Ti3Nb2Au (P4/mmm)

This crystal was derived from Ti3Nb2Pd (P4/mmm) by replacing Pd by Au.

How was it computed?
The geometry is from PBEsol (420 eV cutoff) under symmetry constraints. Values from the machine-learned potential PET-MAD-S 1.6 follow a separate relaxation.

Computing times, on virtual CPUs of a shared AMD EPYC server
Method | k-points | One run
PBEsol | 12×12×4 | 30 s on 1 CPU
r2SCAN | 12×12×4 | 40 s on 1 CPU
HSE06 | 10×10×3 | 41 s on 4 CPUs
PET-MAD-S 1.6 | n/a | under 1 s on 1 CPU
One run is the wall time to compute the 6-atom cell from scratch, at fixed geometry with those k-points, plus any analysis of its bands, orbitals and charges, which differs between methods.

PBEsol: This metal's shear constants change too much with the k-mesh or smearing to give. The plasma energy is the unscreened one, from the bands' slopes on the Fermi surface, which was sampled on a fine grid of its own, and not on the k-mesh. It is not the plasmon's energy, which is shifted by transitions between bands. Among metals that have been measured, Drude fits to optical data mostly come within 10% of such values for simple and noble metals. They are up to about 40% lower for transition metals and their compounds, and lower still for strongly correlated ones. The mean over directions is a root mean square, and can be far from the value in any one direction: here the values in the basal plane and along c differ by a factor of up to 1.6. Spin-orbit coupling can matter with Au: in tests on metals with 5d elements, it lowered the plasma energy by 5% typically and 17% at most. The product ρλ of resistivity and mean free path follows from the Fermi surface alone, which was sampled on a fine grid of its own, and not on the k-mesh. It assumes one mean free path λ for all electrons, and gives neither ρ nor λ by itself. The smaller it is, the less resistivity a thin film's or wire's surfaces add. As a guide to real films it is rough: among metals that have been measured, fits to resistivity against thickness match it for some, and are larger for most, at times tenfold. The mean over directions is a harmonic one, and can be far from the value in any one direction: here the values in the basal plane and along c differ by a factor of up to 2.5. Spin-orbit coupling can matter with Au: in tests on W and Pt, it raised ρλ by 10 to 25%.

Where are the atoms?
{"space_group": "P4/mmm (No. 123)", "abc_angstrom": [3.242, 3.242, 9.501], "angles": [90, 90, 90], "sites": [["Ti", "1a", 0, 0, 0], ["Ti", "2g", 0, 0, 0.3295], ["Nb", "2h", 0.5, 0.5, 0.1685], ["Au", "1d", 0.5, 0.5, 0.5]]}

What does the calculation predict?
Method | Formation energy (eV/atom) | Volume per atom (Å³) | Drude plasma energy (mean over directions), in eV | Resistivity times mean free path, ρλ (mean over directions), in 10⁻¹⁶ Ω m²
PBEsol | −0.168 | 16.64 | 4.92 | 6.95
PET-MAD-S 1.6 | −0.154 | 17.15 | n/a | n/a

It has no band gap in PBEsol, and the states at the Fermi level are mainly Ti d and Nb d. It has none in HSE06 either.

What is known of its stability?
At 0 K, PBEsol finds no imaginary vibration in a supercell of 192 atoms, though r2SCAN in a DFT program finds an imaginary vibration in a supercell of 192 atoms, which may only come from too few k-points.